Relaxed structures: HfPtS4

Sheets with different numbers of (100) layers were taken from layered HfPtS4, stacked as in the bulk. Indices refer to the conventional cell of the ordered crystal (C2/m). On the hexagonal axes of the simpler crystal in which Hf and Pt aren't told apart, (100) is of the type {0001}. Each sheet stands free in vacuum, and its atoms and in-plane lattice relaxed.

HfPtS4 (C2/m), relaxed in rev-vdW-DF2 (CP2K):
{"group": "C2/m", "cell": {"a": 12.659, "b": 3.582, "c": 5.896, "beta": 114.13}, "sites": [["Hf", "2d", 0, 0.5, 0.5], ["Pt", "2a", 0, 0, 0], ["S", "4i", 0.1228, 0.5, 0.9659], ["S", "4i", 0.1277, 0, 0.4427]]}

A sheet of HfPtS4 (C2/m), 1 layer, relaxed in r2SCAN+D3(BJ) (VASP):
6
Lattice="5.9397 0 0 0 3.5805 0 0 0 15.9451" pbc="T T F"
S 4 0 6.511
S 0.841 1.79 6.591
Pt 0 0 7.973
Hf 2.97 1.79 7.973
S 1.94 0 9.434
S 5.099 1.79 9.354

A sheet of HfPtS4 (C2/m), 1 layer, relaxed in PBE+D3(BJ) (GPAW):
6
Lattice="5.8985 0 0 0 3.5831 0 0 0 15.9451" pbc="T T F"
S 3.967 0 6.484
S 0.824 1.792 6.569
Pt 0 0 7.973
Hf 2.949 1.792 7.973
S 5.075 1.792 9.376
S 1.932 0 9.461

A sheet of HfPtS4 (C2/m), 1 layer, relaxed in rev-vdW-DF2 (CP2K):
6
Lattice="5.871 0 0 0 3.5782 0 0 0 15.9451" pbc="T T F"
S 3.932 0 6.482
S 0.829 1.789 6.558
Pt 0 0 7.973
Hf 2.936 1.789 7.973
S 5.042 1.789 9.388
S 1.939 0 9.463

A sheet of HfPtS4 (C2/m), 2 layers, relaxed in r2SCAN+D3(BJ) (VASP):
12
Lattice="5.9189 0 0 0 3.5729 0 0 0 21.6737" pbc="T T F"
S 3.981 0 6.371
S 0.847 1.786 6.669
Hf 3.144 1.786 7.902
Pt 5.855 0 7.974
S 1.939 0 9.286
S 5.074 1.786 9.434
S 4.132 0 12.24
S 1.348 1.786 12.388
Pt 3.35 1.786 13.7
Hf 0.143 0 13.772
S 2.44 0 15.004
S 5.225 1.786 15.303

A sheet of HfPtS4 (C2/m), 2 layers, relaxed in PBE+D3(BJ) (GPAW):
12
Lattice="5.8844 0 0 0 3.5753 0 0 0 21.6737" pbc="T T F"
S 3.938 0 6.422
S 0.822 1.788 6.77
Hf 3.139 1.788 7.985
Pt 5.788 0 8.08
S 1.918 0 9.381
S 5.032 1.788 9.568
S 4.12 0 12.106
S 1.349 1.788 12.293
Pt 3.364 1.788 13.594
Hf 0.129 0 13.688
S 2.446 0 14.903
S 5.215 1.788 15.251

A sheet of HfPtS4 (C2/m), 2 layers, relaxed in rev-vdW-DF2 (CP2K):
12
Lattice="5.8653 0 0 0 3.5737 0 0 0 21.6737" pbc="T T F"
S 3.903 0 6.372
S 0.823 1.787 6.702
Hf 3.132 1.787 7.938
Pt 5.764 0 8.023
S 1.921 0 9.338
S 5.006 1.787 9.525
S 4.116 0 12.149
S 1.336 1.787 12.336
Hf 0.125 0 13.736
Pt 3.359 1.787 13.65
S 2.434 0 14.972
S 5.22 1.787 15.302
